Tetragonal MgS3 from first principles

MgS3 was built from BaS3 (P-421m) by replacing Ba by Mg.

How was it computed?
We optimised the atoms and lattice with plane-wave PBEsol in VASP, keeping the symmetry. We then ran the hybrid HSE06@PBE (GPAW) on the result. For comparison we relaxed it with the machine-learned potential PET-OMat-S.

Computing times, on virtual CPUs of a shared server
Method | k-points | One run
PBEsol (VASP) | 4×4×7 | not given
SCAN (GPAW) | 4×4×7 | 3.7 min on 4 CPUs
HSE06@PBE (GPAW) | 2×2×4 | 61 s on 2 CPUs
PET-OMat-S | n/a | under 1 s on 1 CPU
One run is the wall time to compute the 8-atom cell from scratch, at fixed geometry with those k-points, plus any analysis of its bands, orbitals and charges, which differs between methods.

An atom moved by 1.5 Å as the cell relaxed, so its bonds may not be those that it was built with. The HSE06@PBE k-mesh misses a band edge, which was reached by a step of 0.14 eV along the PBEsol bands. The formation energy's elemental references include the S8 molecule.

Where are the atoms?
{"space_group": "P-421m (No. 113)", "abc_angstrom": [6.641, 6.641, 4.101], "angles": [90, 90, 90], "sites": [["S", "4e", 0.6817, 0.1817, 0.1283], ["S", "2c", 0, 0.5, 0.1624], ["Mg", "2a", 0, 0, 0]]}

What is known of its stability?
At 0 K, PBEsol finds almost no stiffness against one strain.

What does the calculation predict?
Band gap (eV): PBEsol gives 1.71, HSE06@PBE gives 2.71
Formation energy (eV/atom): PBEsol gives −0.511, PET-OMat-S gives −0.467
Volume per atom (Å³): PBEsol gives 22.61, PET-OMat-S gives 25.97
Mean static permittivity: PBEsol gives 9.9

In PBEsol the gap is indirect; the valence edge is mainly S p; the conduction edge is mainly S s, S p and Mg s. PBE in the program GPAW has no result, as it relaxes the crystal to another structure. PBE in the program Quantum ESPRESSO has no result, as it relaxes the crystal to another structure.